Computed properties of RbNa2ReO4 (I-4)

This crystal was derived from RbK2ReO4 (I-4) by replacing K by Na.

GPAW relaxed the cell in PBEsol, with GPAW's PBE PAW data sets, plane waves to 800 eV, Gaussian smearing of 0.02 eV. That geometry also served for the hybrid HSE06 (Quantum ESPRESSO). A copy was also relaxed with the machine-learned potential MACE-MPA-0.

Computing times, on virtual CPUs of a shared Intel Xeon server
Method | k-points | One run
PBEsol (GPAW) | 5×5×5 | 2.1 min on 2 CPUs
r2SCAN (VASP) | 5×5×5 | not given
SCAN+rVV10 (VASP) | 5×5×5 | not given
HSE06 (Quantum ESPRESSO) | 3×3×3 | not given
revPBE0 (VASP) | 3×3×3 | not given
MACE-MPA-0 | n/a | under 1 s on 1 CPU
One run is the wall time to compute the 8-atom cell from scratch, at fixed geometry with those k-points, plus any analysis of its bands, orbitals and charges, which differs between methods. Semilocal runs correct the energies, forces and stresses of revPBE0 (VASP) for a coarse k-mesh, and a single run's time leaves them out.

The HSE06 k-mesh misses a band edge, which was reached by a step of 0.13 eV along the PBEsol bands. Spin-orbit coupling is left out of the properties listed below, though the crystal holds Re.

The crystal is tetragonal (I-4). Its primitive cell in extended XYZ format, in Å:
8
Lattice="-2.8721 2.8721 4.0349 2.8721 -2.8721 4.0349 2.8721 2.8721 -4.0349" pbc="T T T"
O -1.013 1.438 2.479
O 1.434 1.859 1.556
O 3.885 1.434 -1.556
O 1.438 1.013 5.591
Na 0 0 4.035
Na 2.872 0 2.017
Rb 0 0 0
Re 0 2.872 2.017

Rb has 8 O at 2.82 to 3.04 Å; Na has 4 O at 2.35 to 2.40 Å; Re has 4 O at 1.82 Å.

Band gap (eV): PBEsol gives 1.81, HSE06 gives 3.23
Formation energy (eV/atom): PBEsol gives −1.628, MACE-MPA-0 gives −1.718
Volume per atom (Å³): PBEsol gives 16.64, MACE-MPA-0 gives 17.29
Bulk modulus (GPa): PBEsol gives 40, MACE-MPA-0 gives 37
Shear modulus (GPa): PBEsol gives 18, MACE-MPA-0 gives 16
Debye temperature from elasticity (K): PBEsol gives 254, MACE-MPA-0 gives 240

In PBEsol the valence edge is mainly Re d and O p; the conduction edge is mainly Re d and O p.

At 0 K, PBEsol finds no imaginary vibration at the zone centre.